Relaxed structures: CoAg2Ni6Cu6

Hydrostatic pressure was applied to CoAg2Ni6Cu6. The atoms and the lattice relaxed at each pressure.

CoAg2Ni6Cu6 (Fmm2), spin-polarized, relaxed in PBEsol:
{"group": "Fmm2", "cell": {"a": 3.622, "b": 10.875, "c": 17.683}, "sites": [["Ag", "8c", 0, 0.1615, 0.3674], ["Co", "4a", 0, 0, 0.8775], ["Cu", "4a", 0, 0, 0.26], ["Cu", "4a", 0, 0, 0.6614], ["Cu", "8c", 0, 0.1629, 0.7592], ["Cu", "8c", 0, 0.1671, 0.1618], ["Ni", "4a", 0, 0, 0.0667], ["Ni", "4a", 0, 0, 0.4746], ["Ni", "8c", 0, 0.163, 0.9754], ["Ni", "8c", 0, 0.167, 0.566]]}

CoAg2Ni6Cu6 (Fmm2), at 2 GPa, spin-polarized, relaxed in PBEsol:
{"group": "Fmm2", "cell": {"a": 3.61, "b": 10.838, "c": 17.612}, "sites": [["Ag", "8c", 0, 0.1615, 0.6326], ["Co", "4a", 0, 0, 0.123], ["Cu", "4a", 0, 0, 0.3385], ["Cu", "4a", 0, 0, 0.7399], ["Cu", "8c", 0, 0.1629, 0.2407], ["Cu", "8c", 0, 0.1671, 0.838], ["Ni", "4a", 0, 0, 0.5255], ["Ni", "4a", 0, 0, 0.9332], ["Ni", "8c", 0, 0.163, 0.0247], ["Ni", "8c", 0, 0.167, 0.4339]]}

CoAg2Ni6Cu6 (Fmm2), at 4 GPa, spin-polarized, relaxed in PBEsol:
{"group": "Fmm2", "cell": {"a": 3.598, "b": 10.803, "c": 17.545}, "sites": [["Ag", "8c", 0, 0.1615, 0.6326], ["Co", "4a", 0, 0, 0.1235], ["Cu", "4a", 0, 0, 0.3384], ["Cu", "4a", 0, 0, 0.7399], ["Cu", "8c", 0, 0.163, 0.2406], ["Cu", "8c", 0, 0.1671, 0.8379], ["Ni", "4a", 0, 0, 0.5255], ["Ni", "4a", 0, 0, 0.9332], ["Ni", "8c", 0, 0.1631, 0.0248], ["Ni", "8c", 0, 0.167, 0.4338]]}

CoAg2Ni6Cu6 (Fmm2), at 6 GPa, spin-polarized, relaxed in PBEsol:
{"group": "Fmm2", "cell": {"a": 3.587, "b": 10.769, "c": 17.483}, "sites": [["Ag", "8c", 0, 0.1616, 0.966], ["Co", "4a", 0, 0, 0.4572], ["Cu", "4a", 0, 0, 0.0732], ["Cu", "4a", 0, 0, 0.6717], ["Cu", "8c", 0, 0.163, 0.5739], ["Cu", "8c", 0, 0.1671, 0.1712], ["Ni", "4a", 0, 0, 0.2664], ["Ni", "4a", 0, 0, 0.8589], ["Ni", "8c", 0, 0.1632, 0.3582], ["Ni", "8c", 0, 0.167, 0.767]]}
